Relaxed structures: Ta2Nb3N5

Biaxial strain was applied to Ta2Nb3N5 in the (001) plane. Positive strain is tensile. Indices refer to the conventional cell of the ordered crystal (Cm). On the hexagonal axes of the simpler crystal in which Nb and Ta aren't told apart, (001) is of the type {20-21}. The atoms and the rest of the lattice relaxed, so that the only stress is the imposed one.

Ta2Nb3N5 (Cm), -2% biaxial strain in the (001) plane, relaxed in PBE (VASP):
{"group": "Cm", "cell": {"a": 12.389, "b": 2.898, "c": 5.953, "beta": 95.48}, "sites": [["N", "2a", 0.034, 0.5, 0.1339], ["N", "2a", 0.1338, 0, 0.5322], ["N", "2a", 0.2329, 0.5, 0.9333], ["N", "2a", 0.3325, 0, 0.334], ["N", "2a", 0.4326, 0.5, 0.7318], ["Nb", "2a", 0.0662, 0.5, 0.7658], ["Nb", "2a", 0.3672, 0, 0.9673], ["Nb", "2a", 0.4668, 0.5, 0.367], ["Ta", "2a", 0.1669, 0, 0.1666], ["Ta", "2a", 0.267, 0.5, 0.5682]]}

Ta2Nb3N5 (Cm), -1% biaxial strain in the (001) plane, relaxed in PBE (VASP):
{"group": "Cm", "cell": {"a": 12.516, "b": 2.928, "c": 5.915, "beta": 95.52}, "sites": [["N", "2a", 0.0342, 0.5, 0.1341], ["N", "2a", 0.1339, 0, 0.5324], ["N", "2a", 0.233, 0.5, 0.9334], ["N", "2a", 0.3326, 0, 0.3342], ["N", "2a", 0.4327, 0.5, 0.7319], ["Nb", "2a", 0.0661, 0.5, 0.7656], ["Nb", "2a", 0.3671, 0, 0.9672], ["Nb", "2a", 0.4667, 0.5, 0.3667], ["Ta", "2a", 0.1668, 0, 0.1664], ["Ta", "2a", 0.2669, 0.5, 0.5681]]}

Ta2Nb3N5 (Cm), +1% biaxial strain in the (001) plane, relaxed in PBE (VASP):
{"group": "Cm", "cell": {"a": 12.768, "b": 2.987, "c": 5.845, "beta": 95.55}, "sites": [["N", "2a", 0.0674, 0, 0.2677], ["N", "2a", 0.1676, 0.5, 0.6655], ["N", "2a", 0.267, 0, 0.0663], ["N", "2a", 0.3658, 0.5, 0.4673], ["N", "2a", 0.4655, 0, 0.8656], ["Nb", "2a", 0.0334, 0, 0.6337], ["Nb", "2a", 0.133, 0.5, 0.033], ["Nb", "2a", 0.434, 0, 0.2348], ["Ta", "2a", 0.2332, 0, 0.4321], ["Ta", "2a", 0.3333, 0.5, 0.8339]]}

Ta2Nb3N5 (Cm), +2% biaxial strain in the (001) plane, relaxed in PBE (VASP):
{"group": "Cm", "cell": {"a": 12.895, "b": 3.017, "c": 5.813, "beta": 95.54}, "sites": [["N", "2a", 0.0675, 0, 0.2676], ["N", "2a", 0.1677, 0.5, 0.6653], ["N", "2a", 0.2671, 0, 0.0661], ["N", "2a", 0.3657, 0.5, 0.4672], ["N", "2a", 0.4654, 0, 0.8655], ["Nb", "2a", 0.0333, 0, 0.6339], ["Nb", "2a", 0.133, 0.5, 0.0331], ["Nb", "2a", 0.4339, 0, 0.235], ["Ta", "2a", 0.2331, 0, 0.4322], ["Ta", "2a", 0.3333, 0.5, 0.8341]]}

Ta2Nb3N5 (Cm), +2% biaxial strain in the (001) plane, other dimensions held, relaxed in PBE (VASP):
{"group": "Cm", "cell": {"a": 12.895, "b": 3.017, "c": 5.88, "beta": 95.66}, "sites": [["N", "2a", 0.0675, 0, 0.2679], ["N", "2a", 0.1677, 0.5, 0.6654], ["N", "2a", 0.2671, 0, 0.0663], ["N", "2a", 0.3657, 0.5, 0.4675], ["N", "2a", 0.4654, 0, 0.8656], ["Nb", "2a", 0.0333, 0, 0.6337], ["Nb", "2a", 0.133, 0.5, 0.033], ["Nb", "2a", 0.4339, 0, 0.2348], ["Ta", "2a", 0.2331, 0, 0.432], ["Ta", "2a", 0.3332, 0.5, 0.8338]]}
